Relaxed structures: SbVS4

In SbVS4, one V atom in 4 was replaced by Ti or Hf. All runs used one cell of 24 atoms, in which the atoms and the lattice relaxed.

Hf substituting for V in SbVS4 (P-6m2), 1 in 4, spin-polarized, relaxed in PBE+D3(BJ) (VASP):
{"group": "P-6m2", "cell": {"a": 6.805, "c": 11.858}, "sites": [["Hf", "1a", 0, 0, 0], ["S", "2g", 0, 0, 0.3534], ["S", "2i", "2/3", "1/3", 0.118], ["S", "6n", 0.1753, 0.3506, 0.1243], ["S", "6n", 0.5009, 0.0018, 0.3537], ["Sb", "1f", "2/3", "1/3", 0.5], ["Sb", "3k", 0.1666, 0.3333, 0.5], ["V", "3j", 0.0051, 0.5026, 0]]}
